Relaxed structures: Pb2ZrTiO6

In Pb2ZrTiO6, every Zr atom was replaced by Sn or Hf. Each began in the structure of Pb2ZrTiO6, and the atoms and the lattice relaxed within its symmetry.

Pb2ZrTiO6 (I4/m), unstable to distortion according to a learned potential, relaxed in RPBE (GPAW):
{"group": "I4/m", "cell": {"a": 5.77, "c": 8.245}, "sites": [["O", "4e", 0, 0, 0.2434], ["O", "8h", 0.2062, 0.2799, 0], ["Pb", "4d", 0, 0.5, 0.25], ["Ti", "2a", 0, 0, 0], ["Zr", "2b", 0, 0, 0.5]]}

Pb2ZrTiO6 (I4/m), unstable to distortion according to a learned potential, relaxed in r2SCAN (VASP):
{"group": "I4/m", "cell": {"a": 5.686, "c": 8.148}, "sites": [["O", "4e", 0, 0, 0.2426], ["O", "8h", 0.2034, 0.281, 0], ["Pb", "4d", 0, 0.5, 0.25], ["Ti", "2a", 0, 0, 0], ["Zr", "2b", 0, 0, 0.5]]}

Pb2SnTiO6 (I4/m), relaxed in PBE (VASP):
{"group": "I4/m", "cell": {"a": 5.691, "c": 8.164}, "sites": [["O", "4e", 0, 0, 0.2437], ["O", "8h", 0.2054, 0.2818, 0], ["Pb", "4d", 0, 0.5, 0.25], ["Sn", "2b", 0, 0, 0.5], ["Ti", "2a", 0, 0, 0]]}

Pb2SnTiO6 (I4/m), relaxed in RPBE (GPAW):
{"group": "I4/m", "cell": {"a": 5.735, "c": 8.213}, "sites": [["O", "4e", 0, 0, 0.2442], ["O", "8h", 0.2068, 0.2816, 0], ["Pb", "4d", 0, 0.5, 0.25], ["Sn", "2b", 0, 0, 0.5], ["Ti", "2a", 0, 0, 0]]}

Pb2SnTiO6 (I4/m), relaxed in r2SCAN (VASP):
{"group": "I4/m", "cell": {"a": 5.642, "c": 8.083}, "sites": [["O", "4e", 0, 0, 0.2444], ["O", "8h", 0.2085, 0.2799, 0], ["Pb", "4d", 0, 0.5, 0.25], ["Sn", "2b", 0, 0, 0.5], ["Ti", "2a", 0, 0, 0]]}

Pb2HfTiO6 (I4/m), unstable to distortion according to a learned potential, relaxed in RPBE (GPAW):
{"group": "I4/m", "cell": {"a": 5.766, "c": 8.236}, "sites": [["Hf", "2b", 0, 0, 0.5], ["O", "4e", 0, 0, 0.2435], ["O", "8h", 0.2071, 0.2794, 0], ["Pb", "4d", 0, 0.5, 0.25], ["Ti", "2a", 0, 0, 0]]}

Pb2HfTiO6 (I4/m), unstable to distortion according to a learned potential, relaxed in r2SCAN (VASP):
{"group": "I4/m", "cell": {"a": 5.665, "c": 8.098}, "sites": [["Hf", "2b", 0, 0, 0.5], ["O", "4e", 0, 0, 0.2441], ["O", "8h", 0.2092, 0.2783, 0], ["Pb", "4d", 0, 0.5, 0.25], ["Ti", "2a", 0, 0, 0]]}
